Computed properties of Zn2SnSiN4 (Pm)

The starting structure is that of GaAlN2 (P3m1), with Al replaced by equal parts of Zn and Si and Ga replaced by equal parts of Zn and Sn in one ordered arrangement.

Structure relaxed by r2SCAN in the program VASP. Also run on that structure: the hybrid HSE06 (VASP).

Computing times, on virtual CPUs of a shared Intel Xeon server
Method | k-points | One run
r2SCAN (VASP) | 5×8×5 | 6.6 min on 1 CPU
revTPSS (VASP) | 5×8×5 | 6.9 min on 1 CPU
HSE06 (VASP) | 3×5×3 | 2.7 min on 12 CPUs
HSE12 (VASP) | 3×5×3 | 3.2 min on 12 CPUs
One run is the wall time to compute the 8-atom cell from scratch, at fixed geometry with those k-points, plus any analysis of its bands, orbitals and charges, which differs between methods.

A mobility here is the drift mobility that phonons alone allow, with no impurities, defects or alloy disorder; a Hall mobility can be 0.6 to 2 times that. It is from the Boltzmann equation at the r2SCAN geometry, with bands fitted to a separate HSE06 run and spin–orbit coupling added. The phonons and couplings are PBEsol's, as the program for them takes no meta-GGA. The phonons are adjusted to match the speeds of sound and zone-centre vibrations of r2SCAN (VASP), and PBEsol's permittivity is lowered by a rule tuned to measured ones. In tests with r2SCAN the mobility was 0.7 to 1.2 times the highest measured one for the purest crystals (Si, Ge, GaAs and InP). Across 33 crystals this ratio was typically 1.3, as it was with PBEsol, and between 0.8 and 5 in four cases out of five. A change of under about 10% can be numerical.

Method | Band gap (eV) | Formation energy (eV/atom) | Volume per atom (Å³) | Electron mobility at 300 K (mean over directions), in cm²/(V s)
r2SCAN | 0.27 | −0.363 | 12.14 | 558
HSE06 | 1.17 | n/a | n/a | n/a

The r2SCAN gap is so narrow that the bands may be crossed or inverted. The hybrid HSE12 in the program VASP disagrees on the band gap, giving 1.55 eV.

At 0 K, r2SCAN finds no imaginary vibration at the zone centre.

The crystal is monoclinic, Pm (No. 6), with a = 5.248 Å, b = 3.201 Å, c = 5.785 Å, β = 90.9°. Its sites are N 1a (0.109, 0, 0.706), 1a (0.667, 0, 0.994), 1b (0.106, 1/2, 0.124), 1b (0.610, 1/2, 0.500); Si 1a (0.004, 0, 0.979); Zn 1a (0.483, 0, 0.659), 1b (0.983, 1/2, 0.534); Sn 1b (0.510, 1/2, 0.170).